Relaxed structures: HfS2

In strained HfS2, one S atom in 18 was replaced by Cl, Br or I. All runs used one cell of 27 atoms, in which the atoms and the lattice normal to the strained plane relaxed.

HfS2 (P-3m1), under -3% of biaxial strain in the (0001) plane, relaxed in PBE+D3(BJ) (GPAW):
{"group": "P-3m1", "cell": {"a": 3.497, "c": 5.821}, "sites": [["Hf", "1a", 0, 0, 0], ["S", "2d", "1/3", "2/3", 0.7411]]}

Cl substituting for S in HfS2 (P-3m1), under -3% of biaxial strain in the (0001) plane, 1 in 18, relaxed in PBE+D3(BJ) (GPAW):
{"group": "R3m", "cell": {"a": 10.491, "c": 17.544}, "sites": [["Cl", "3a", 0, 0, 0.6419], ["Hf", "9b", 0.1026, 0.5513, 0.2179], ["Hf", "9b", 0.1102, 0.5551, 0.5587], ["Hf", "9b", 0.1108, 0.2216, 0.2219], ["S", "3a", 0, 0, 0.3084], ["S", "3a", 0, 0, 0.9774], ["S", "9b", 0.2183, 0.1091, 0.8026], ["S", "9b", 0.2208, 0.1104, 0.4692], ["S", "9b", 0.2214, 0.4428, 0.8034], ["S", "18c", 0.0006, 0.3303, 0.6419]]}

Br substituting for S in HfS2 (P-3m1), under -3% of biaxial strain in the (0001) plane, 1 in 18, relaxed in PBE+D3(BJ) (GPAW):
{"group": "R3m", "cell": {"a": 10.491, "c": 17.675}, "sites": [["Br", "3a", 0, 0, 0.6511], ["Hf", "9b", 0.1021, 0.551, 0.2178], ["Hf", "9b", 0.1103, 0.5551, 0.5582], ["Hf", "9b", 0.1107, 0.2214, 0.2214], ["S", "3a", 0, 0, 0.3074], ["S", "3a", 0, 0, 0.9762], ["S", "9b", 0.2187, 0.1093, 0.8029], ["S", "9b", 0.2204, 0.1102, 0.4698], ["S", "9b", 0.2214, 0.4428, 0.8033], ["S", "18c", 0.0002, 0.3312, 0.6409]]}

I substituting for S in HfS2 (P-3m1), under -3% of biaxial strain in the (0001) plane, 1 in 18, relaxed in PBE+D3(BJ) (GPAW):
{"group": "R3m", "cell": {"a": 10.491, "c": 18.006}, "sites": [["Hf", "9b", 0.1021, 0.5511, 0.2176], ["Hf", "9b", 0.1102, 0.5551, 0.5579], ["Hf", "9b", 0.1106, 0.2211, 0.2205], ["I", "3a", 0, 0, 0.6611], ["S", "3a", 0, 0, 0.3051], ["S", "3a", 0, 0, 0.9743], ["S", "9b", 0.2191, 0.1095, 0.8044], ["S", "9b", 0.2201, 0.1101, 0.4709], ["S", "9b", 0.2212, 0.4424, 0.8038], ["S", "18c", 0.0012, 0.3338, 0.3057]]}
